Relaxed structures: Hg2SeTe

In Hg2SeTe, every Hg atom was replaced by Cd or Pb. Each began in the structure of Hg2SeTe, and the atoms and the lattice relaxed within its symmetry.

Pb2SeTe (R-3m), held on the lattice of Hg2SeTe, relaxed in PBE (GPAW):
{"group": "R-3m", "cell": {"a": 4.216, "c": 20.794}, "sites": [["Pb", "6c", 0, 0, 0.2443], ["Se", "3b", 0, 0, 0.5], ["Te", "3a", 0, 0, 0]]}
